Monoclinic Ca4NiPt3Ga2 from first principles

This crystal was modelled from Ca2Ni2Ga (Immm) by replacing 75% of the Ni by Pt in an ordered pattern.

r2SCAN: meta-GGA DFT, gave the structure
HSE06: hybrid DFT, relaxed for itself
PBEsol: plane-wave DFT, relaxed for itself

Computing times, on virtual CPUs of a shared AMD EPYC server
Method | k-points | One run
r2SCAN | 6×6×5 | 3 min on 1 CPU
PBEsol | 6×6×5 | 1.9 min on 1 CPU
r2SCAN (second run) | 6×6×5 | 2.3 min on 8 CPUs
HSE06 | 6×6×5 | 2.1 min on 8 CPUs
One run is the wall time to compute the 10-atom cell from scratch, at fixed geometry with those k-points, plus any analysis of its bands, orbitals and charges, which differs between methods.

The properties listed below are for a state with no moment on Ni. HSE06 tends to make a metal's bands too wide and its moments too large, so a GGA is often nearer to measurement. The density of states is a broadened average over interpolated bands, and can be 20% or more from the value at the Fermi level itself.

The crystal is monoclinic, Cm (No. 8), with a = 6.961 Å, b = 8.894 Å, c = 6.954 Å, β = 106.3°. Its sites are Ca 4b (0.500, 0.195, 0.001), 4b (0.500, 0.304, 0.500); Pt 2a (0.121, 0, 0.877), 2a (0.637, 0, 0.364), 2a (0.373, 0, 0.627); Ni 2a (0.877, 0, 0.123); Ga 2a (0.748, 0, 0.757), 2a (0.244, 0, 0.251).

Property | Method and value
Formation energy (eV/atom) | r2SCAN gives −0.861, HSE06 gives −0.858, PBEsol gives −0.789
Volume per atom (Å³) | r2SCAN gives 20.67, HSE06 gives 20.97, PBEsol gives 20.21
Bulk modulus (GPa) | PBEsol gives 84
Density of states within 0.4 eV of E_F (states/eV per atom) | r2SCAN gives 0.44, HSE06 gives 0.36, PBEsol gives 0.47
Shear modulus (GPa) | PBEsol gives 36
Debye temperature from elasticity (K) | PBEsol gives 265

It has no band gap in r2SCAN. It has none in HSE06 either.

At 0 K, r2SCAN finds no imaginary vibration at the zone centre. Its r2SCAN energy of mixing from Ca2Ni2Ga and Ca2Pt2Ga in the Immm structure is −7 meV/atom.